Relaxed structures: CuAlSeTe

In CuAlSeTe, one Te atom in 8 was replaced by Cl or Sb. All runs used one cell of 32 atoms, in which the atoms and the lattice relaxed.

Cl substituting for Te in CuAlSeTe (Cc), 1 in 8, relaxed in r2SCAN:
32
Lattice="8.2674 0.0206 -0.0113 -4.0533 8.2678 5.7621 -4.0944 -8.2613 5.7244" pbc="T T T"
Se 4.22 -1.008 1.428
Te 0.04 -0.988 1.454
Cu 6.159 -1.664 2.589
Cu 2.11 3.061 2.846
Al 2.266 -0.958 2.864
Al -1.8 3.228 2.925
Se 2.179 1.067 4.224
Te 2.188 -3.145 4.3
Cl -1.575 1.347 4.298
Se -1.903 5.199 4.314
Te 2.199 5.172 4.294
Se -1.887 -3.175 4.397
Al 0.26 -7.313 5.702
Cu -4.09 -7.114 5.735
Al 0.314 1.006 5.737
Al -3.877 5.099 5.746
Cu 0.079 5.303 5.743
Al -3.894 -3.208 5.759
Cu 0.114 -3.013 5.801
Cu 3.734 1.19 5.978
Te -3.95 -0.982 7.142
Se 0.182 -0.978 7.12
Se -3.972 -5.171 7.194
Te 0.182 -5.165 7.214
Se -3.906 3.117 7.162
Te 0.155 3.167 7.168
Cu 2.17 -1.063 8.559
Al -1.753 -0.895 8.588
Cu -1.954 2.994 8.612
Al -5.886 3.205 8.603
Se -1.833 1.05 10.039
Te -6.015 1.014 10.06

Cl substituting for Te in CuAlSeTe (Cc), 1 in 8, relaxed in PBEsol:
32
Lattice="8.2114 0.025 -0.0169 -4.0252 8.1989 5.7433 -4.0752 -8.2009 5.7112" pbc="T T T"
Te 0.021 -0.963 1.445
Se 4.208 -1.019 1.415
Cu 6.121 -1.675 2.574
Al 2.249 -0.962 2.846
Cu 2.093 3.038 2.821
Al -1.783 3.199 2.925
Se 2.186 1.078 4.188
Te 2.151 -3.142 4.284
Cl -1.567 1.318 4.298
Te 2.16 5.111 4.279
Se -1.878 5.188 4.296
Se -1.856 -3.134 4.401
Al 0.25 -7.257 5.679
Cu 4.135 -7.033 5.701
Al -3.876 -3.188 5.749
Al 0.336 1.004 5.723
Al -3.855 5.055 5.727
Cu 0.061 5.266 5.715
Cu 0.112 -2.985 5.786
Cu 3.673 1.183 5.967
Te -3.953 -0.969 7.137
Se 0.196 -0.991 7.099
Se -3.859 3.069 7.14
Te 0.134 3.166 7.147
Se -3.938 -5.16 7.173
Te 0.163 -5.109 7.191
Cu 2.135 -1.053 8.534
Al -1.745 -0.899 8.561
Cu -1.948 2.955 8.582
Al -5.845 3.187 8.572
Te -6.001 0.995 10.03
Se -1.806 1.054 10.006

Sb substituting for Te in CuAlSeTe (Cc), 1 in 8, relaxed in r2SCAN:
32
Lattice="8.2013 0.0059 0.0302 -4.0065 8.2291 5.7465 -4.0184 -8.2541 5.7741" pbc="T T T"
Se 4.209 -1.028 1.427
Te 0.082 -0.985 1.461
Cu 6.145 -1.128 2.913
Al 2.292 -0.915 2.904
Cu 2.097 2.987 2.87
Al -1.813 3.127 2.916
Se -1.868 -3.108 4.31
Te 2.199 -3.102 4.343
Sb -1.941 0.929 4.308
Se 2.222 1.043 4.331
Se -1.867 5.143 4.313
Te 2.21 5.118 4.332
Al 0.291 -7.3 5.796
Cu -4.012 -7.113 5.777
Al -3.809 -3.21 5.758
Cu 0.071 -2.973 5.782
Al 0.223 0.915 5.76
Cu 4.163 1.102 5.785
Al -3.803 5.049 5.753
Cu 0.08 5.226 5.765
Se -3.887 -5.149 7.205
Te 0.196 -5.107 7.209
Te -3.887 -1.024 7.213
Se 0.254 -1.034 7.236
Se -3.848 3.077 7.184
Te 0.217 3.105 7.219
Al -5.802 3.158 8.632
Cu -6.011 -1.16 8.665
Al -1.69 -0.951 8.667
Cu -1.905 2.986 8.659
Te -5.899 0.98 10.082
Se -1.775 1.015 10.093

Sb substituting for Te in CuAlSeTe (Cc), 1 in 8, relaxed in PBEsol:
32
Lattice="8.1435 0.0093 0.0239 -3.9791 8.16 5.7255 -3.9979 -8.1887 5.7535" pbc="T T T"
Se 4.196 -1.042 1.413
Te 0.06 -0.959 1.46
Cu 6.085 -1.138 2.885
Al 2.275 -0.903 2.89
Cu 2.081 2.957 2.855
Al -1.795 3.089 2.906
Se -1.838 -3.057 4.295
Te 2.162 -3.092 4.324
Sb -1.959 0.898 4.294
Se 2.226 1.061 4.314
Se -1.835 5.115 4.293
Te 2.177 5.06 4.311
Al -3.786 -3.182 5.738
Al 0.214 0.911 5.724
Al -3.774 5.007 5.732
Cu 0.072 5.185 5.735
Al 0.286 -7.237 5.771
Cu -3.997 -7.054 5.759
Cu 0.062 -2.94 5.756
Cu 4.121 1.106 5.772
Se -3.844 -5.13 7.179
Te 0.174 -5.045 7.18
Te -3.888 -0.998 7.192
Se 0.268 -1.042 7.202
Se -3.801 3.028 7.161
Te 0.197 3.097 7.188
Cu -5.983 -1.16 8.636
Al -1.682 -0.943 8.629
Cu -1.897 2.955 8.624
Al -5.762 3.13 8.602
Te -5.883 0.951 10.048
Se -1.746 1.029 10.052
